Computed properties of HgSnSe (P3m1)

The starting structure is a calculated one from the Alexandria database (agm001263579).

How was it computed?
The geometry is from HSE06 (VASP, 450 eV cutoff) under symmetry constraints. Single-point runs followed with rSCAN (VASP) and TASK (VASP). Values from r2SCAN (VASP) follow a separate relaxation.

Computing times, on virtual CPUs of a shared Intel Xeon server
Method | k-points | One run
HSE06 (VASP) | 4×4×3 | 4 min on 1 CPU
r2SCAN (VASP) | 9×9×6 | 80 s on 1 CPU
rSCAN (VASP) | 9×9×6 | 95 s on 1 CPU
TASK (VASP) | 9×9×6 | 84 s on 1 CPU
One run is the wall time to compute the 3-atom cell from scratch, at fixed geometry with those k-points, plus any analysis of its bands, orbitals and charges, which differs between methods. Semilocal runs correct the energies, forces and stresses of HSE06 (VASP) for a coarse k-mesh, and a single run's time leaves them out.

Spin-orbit coupling is left out of the properties listed below, though the crystal holds Hg. TASK is a meta-GGA for band gaps, whose exchange depends strongly on the kinetic energy density, with LDA correlation. The HSE06 k-mesh is coarse, which can put its gap about 0.05 eV off.

Where are the atoms?
The crystal is trigonal (P3m1). Its primitive cell in extended XYZ format, in Å:
3
Lattice="4.2567 0 0 -2.1283 -3.6864 0 0 0 -5.7143" pbc="T T T"
Se 0 -2.458 -2.275
Sn 2.128 -1.229 -3.641
Hg 0 0 -5.702

What is known of its stability?
At 0 K, PBEsol in the program VASP finds no imaginary vibration at the zone centre.

What does the calculation predict?
Property | Method and value
Band gap (eV) | HSE06 gives 0.39, r2SCAN gives 0.18, rSCAN gives 0.28, TASK gives 0.77
Formation energy (eV/atom) | HSE06 gives −0.223, r2SCAN gives −0.233
Volume per atom (Å³) | HSE06 gives 29.89, r2SCAN gives 29.13
Harmonic-mean electron mass (m_e) | TASK gives 0.252
Harmonic-mean hole mass (m_e) | TASK gives 0.56

In HSE06 the conduction edge is mainly Hg p and Sn p. PBEsol in the program VASP disagrees on the volume per atom, giving 26.40 Å³. The machine-learned potential SevenNet-0 has no result, as it relaxes the parent to another structure.